Relaxed structures: Sn2GeSi5

The Ge and Sn atoms of Sn2GeSi5 were arranged in different patterns on the sites that they share. All patterns used one cell of 16 atoms with 6 of these sites, and the atoms and the lattice relaxed.

Sn2GeSi5 (Amm2), relaxed in HSE06:
{"group": "Amm2", "cell": {"a": 4.055, "b": 8.109, "c": 11.555}, "sites": [["Ge", "2a", 0, 0, 0.7501], ["Si", "2a", 0, 0, 0.2499], ["Si", "2b", 0.5, 0, 0.3628], ["Si", "2b", 0.5, 0, 0.866], ["Si", "4d", 0, 0.2468, 0.1356], ["Sn", "4e", 0.5, 0.2497, 0.5]]}

Sn2GeSi5 (Ima2), relaxed in PBEsol:
{"group": "Ima2", "cell": {"a": 8.119, "b": 8.13, "c": 11.475}, "sites": [["Ge", "4b", 0.25, 0.249, 0.5006], ["Si", "4a", 0, 0, 0.2496], ["Si", "4b", 0.25, 0.0077, 0.3675], ["Si", "4b", 0.25, 0.0116, 0.8803], ["Si", "8c", 0.009, 0.2367, 0.1265], ["Sn", "4a", 0, 0, 0.7493], ["Sn", "4b", 0.25, 0.7493, 0.4998]]}

Sn2GeSi5 (Ima2), relaxed in r2SCAN:
{"group": "Ima2", "cell": {"a": 8.141, "b": 8.153, "c": 11.502}, "sites": [["Ge", "4b", 0.25, 0.7498, 0.9995], ["Si", "4a", 0, 0, 0.7507], ["Si", "4b", 0.25, 0.5077, 0.1324], ["Si", "4b", 0.25, 0.5111, 0.6197], ["Si", "8c", 0.0091, 0.737, 0.3736], ["Sn", "4a", 0, 0, 0.2505], ["Sn", "4b", 0.25, 0.2494, 0.0001]]}

Sn2GeSi5 (P1), relaxed in HSE06:
16
Lattice="0.0062 8.1313 -0.0046 8.1306 0.0062 -0.004 -4.0594 4.0658 -5.7578" pbc="T T T"
Sn -2.027 6.099 -5.755
Si -2.115 4.065 -4.257
Si 2.115 4.144 -4.327
Si -2.027 8.13 -4.18
Si 2.046 8.068 -4.246
Sn 0.008 4.064 -2.88
Ge 4.064 4.071 -2.879
Si 0.005 8.137 -2.884
Si 4.078 8.132 -2.884
Si 4.073 6.131 -1.569
Si -0.072 1.931 -1.455
Si 4.135 2.007 -1.503
Si 0.008 6.212 -1.524
Ge 6.104 2.032 -0.005
Sn 2.039 6.097 -0.005
Sn 6.107 6.103 -0.012

Sn2GeSi5 (P1), relaxed in PBEsol:
16
Lattice="0.0068 8.1169 -0.005 8.1166 0.0068 -0.0036 -4.0523 4.0585 -5.7464" pbc="T T T"
Sn -2.015 10.143 -5.75
Sn -2.023 6.086 -5.743
Si 2.114 4.139 -4.32
Si -2.116 4.056 -4.242
Si -2.024 8.114 -4.168
Si 2.044 8.054 -4.236
Sn 0.01 4.054 -2.875
Ge 4.052 4.064 -2.869
Si 0.007 8.126 -2.883
Si 4.07 8.121 -2.879
Si 4.067 6.123 -1.569
Si -0.074 1.925 -1.451
Si 4.129 2.003 -1.5
Si 0.012 6.205 -1.527
Ge 6.092 2.032 -0.005
Sn 6.099 6.092 -0.014

Sn2GeSi5 (P1), relaxed in r2SCAN:
16
Lattice="0.0066 8.138 -0.0047 8.1376 0.0066 -0.0043 -4.0625 4.069 -5.762" pbc="T T T"
Sn -2.029 6.104 -5.759
Si -2.119 4.068 -4.258
Si 2.119 4.149 -4.331
Si -2.028 8.136 -4.181
Si 2.049 8.074 -4.25
Sn 0.008 4.067 -2.883
Ge 4.067 4.075 -2.882
Si 0.005 8.143 -2.886
Si 4.082 8.139 -2.887
Si 4.077 6.136 -1.572
Si -0.074 1.932 -1.455
Si 4.14 2.009 -1.504
Si 0.009 6.218 -1.527
Ge 6.109 2.034 -0.005
Sn 2.042 6.102 -0.005
Sn 6.113 6.108 -0.013

Sn2GeSi5 (Imm2), relaxed in PBEsol:
{"group": "Imm2", "cell": {"a": 8.118, "b": 8.129, "c": 11.495}, "sites": [["Ge", "4d", 0, 0.2488, 0.2506], ["Si", "2a", 0, 0, 0.1353], ["Si", "2a", 0, 0, 0.612], ["Si", "2b", 0, 0.5, 0.1224], ["Si", "2b", 0, 0.5, 0.625], ["Si", "4c", 0.2488, 0, 0.4993], ["Si", "8e", 0.2401, 0.2366, 0.3766], ["Sn", "4c", 0.2486, 0, 0.999], ["Sn", "4d", 0, 0.2487, 0.7504]]}
